Relaxed structures: AgGaSe2

In AgGaSe2, one Ga atom in 8 was replaced by Al, Zn or Cd. All runs used one cell of 32 atoms, in which the atoms and the lattice relaxed.

Al substituting for Ga in AgGaSe2 (P-4m2), 1 in 8, relaxed in r2SCAN (VASP):
{"group": "I-42m", "cell": {"a": 11.177, "c": 12.694}, "sites": [["Ag", "16j", 0.0002, 0.2493, 0.7495], ["Al", "2b", 0, 0, 0.5], ["Ga", "2a", 0, 0, 0], ["Ga", "4c", 0, 0.5, 0], ["Ga", "8i", 0.2499, 0.2499, 0.5004], ["Se", "8i", 0.124, 0.124, 0.389], ["Se", "8i", 0.1252, 0.1252, 0.8877], ["Se", "16j", 0.1247, 0.3748, 0.1127]]}

Al substituting for Ga in AgGaSe2 (P-4m2), 1 in 8, relaxed in PBEsol (VASP):
{"group": "I-42m", "cell": {"a": 11.205, "c": 12.377}, "sites": [["Ag", "16j", 0.0005, 0.2495, 0.7494], ["Al", "2b", 0, 0, 0.5], ["Ga", "2a", 0, 0, 0], ["Ga", "4c", 0, 0.5, 0], ["Ga", "8i", 0.25, 0.25, 0.0004], ["Se", "8i", 0.1243, 0.1243, 0.3859], ["Se", "8i", 0.1251, 0.1251, 0.8847], ["Se", "16j", 0.1245, 0.3747, 0.1156]]}

Zn substituting for Ga in AgGaSe2 (P-4m2), 1 in 8, relaxed in r2SCAN (VASP):
{"group": "I-42m", "cell": {"a": 11.19, "c": 12.641}, "sites": [["Ag", "16j", 0.0022, 0.2502, 0.2513], ["Ga", "2a", 0, 0, 0], ["Ga", "4c", 0, 0.5, 0], ["Ga", "8i", 0.2496, 0.2496, 0.4965], ["Se", "8i", 0.1239, 0.1239, 0.8858], ["Se", "8i", 0.1265, 0.1265, 0.3865], ["Se", "16j", 0.1251, 0.3744, 0.1121], ["Zn", "2b", 0, 0, 0.5]]}

Zn substituting for Ga in AgGaSe2 (P-4m2), 1 in 8, relaxed in PBEsol (VASP):
{"group": "I-42m", "cell": {"a": 11.199, "c": 12.348}, "sites": [["Ag", "16j", 0.0019, 0.2503, 0.2512], ["Ga", "2a", 0, 0, 0], ["Ga", "4c", 0, 0.5, 0], ["Ga", "8i", 0.2494, 0.2494, 0.4966], ["Se", "8i", 0.1241, 0.1241, 0.883], ["Se", "8i", 0.1258, 0.1258, 0.3843], ["Se", "16j", 0.1252, 0.3744, 0.1149], ["Zn", "2b", 0, 0, 0.5]]}

Cd substituting for Ga in AgGaSe2 (P-4m2), 1 in 8, relaxed in r2SCAN (VASP):
{"group": "I-42m", "cell": {"a": 11.283, "c": 12.628}, "sites": [["Ag", "16j", 0.0008, 0.2554, 0.75], ["Cd", "2b", 0, 0, 0.5], ["Ga", "2a", 0, 0, 0], ["Ga", "4c", 0, 0.5, 0], ["Ga", "8i", 0.2472, 0.2472, 0.9942], ["Se", "8i", 0.1218, 0.1218, 0.8844], ["Se", "8i", 0.1352, 0.1352, 0.3781], ["Se", "16j", 0.1253, 0.3738, 0.1102]]}

Cd substituting for Ga in AgGaSe2 (P-4m2), 1 in 8, relaxed in PBEsol (VASP):
{"group": "I-42m", "cell": {"a": 11.297, "c": 12.322}, "sites": [["Ag", "16j", 0.0006, 0.2544, 0.7501], ["Cd", "2b", 0, 0, 0.5], ["Ga", "2a", 0, 0, 0], ["Ga", "4c", 0, 0.5, 0], ["Ga", "8i", 0.2474, 0.2474, 0.9948], ["Se", "8i", 0.1221, 0.1221, 0.8816], ["Se", "8i", 0.1342, 0.1342, 0.3764], ["Se", "16j", 0.1252, 0.3741, 0.1134]]}
